Relaxed structures: PtPd2

In PtPd2, one Pd atom in 16 (next to 12 Pd) was replaced by Co, Ni or Ru. All runs used one cell of 24 atoms, in which the atoms and the lattice relaxed.

PtPd2 (P-3m1), relaxed in PBE:
{"group": "P-3m1", "cell": {"a": 2.785, "c": 13.74}, "sites": [["Pd", "1a", 0, 0, 0], ["Pd", "1b", 0, 0, 0.5], ["Pd", "2d", "1/3", "2/3", 0.6656], ["Pt", "2d", "1/3", "2/3", 0.167]]}

Co substituting for Pd (next to 12 Pd) in PtPd2 (P-3m1), 1 in 16, spin-polarized, relaxed in PBE:
{"group": "P-3m1", "cell": {"a": 5.552, "c": 13.713}, "sites": [["Co", "1b", 0, 0, 0.5], ["Pd", "1a", 0, 0, 0], ["Pd", "2d", "1/3", "2/3", 0.3349], ["Pd", "3e", 0, 0.5, 0], ["Pd", "3f", 0, 0.5, 0.5], ["Pd", "6i", 0.1649, 0.3298, 0.6619], ["Pt", "2d", "1/3", "2/3", 0.8313], ["Pt", "6i", 0.1664, 0.3328, 0.1683]]}

Ni substituting for Pd (next to 12 Pd) in PtPd2 (P-3m1), 1 in 16, spin-polarized, relaxed in PBE:
{"group": "P-3m1", "cell": {"a": 5.552, "c": 13.703}, "sites": [["Ni", "1b", 0, 0, 0.5], ["Pd", "1a", 0, 0, 0], ["Pd", "2d", "1/3", "2/3", 0.335], ["Pd", "3e", 0, 0.5, 0], ["Pd", "3f", 0, 0.5, 0.5], ["Pd", "6i", 0.1652, 0.3304, 0.6622], ["Pt", "2d", "1/3", "2/3", 0.8312], ["Pt", "6i", 0.1664, 0.3328, 0.1682]]}

Ru substituting for Pd (next to 12 Pd) in PtPd2 (P-3m1), 1 in 16, relaxed in PBE:
{"group": "P-3m1", "cell": {"a": 5.562, "c": 13.71}, "sites": [["Pd", "1a", 0, 0, 0], ["Pd", "2d", "1/3", "2/3", 0.3339], ["Pd", "3e", 0, 0.5, 0], ["Pd", "3f", 0, 0.5, 0.5], ["Pd", "6i", 0.1648, 0.3296, 0.6624], ["Pt", "2d", "1/3", "2/3", 0.8302], ["Pt", "6i", 0.1664, 0.3329, 0.1676], ["Ru", "1b", 0, 0, 0.5]]}
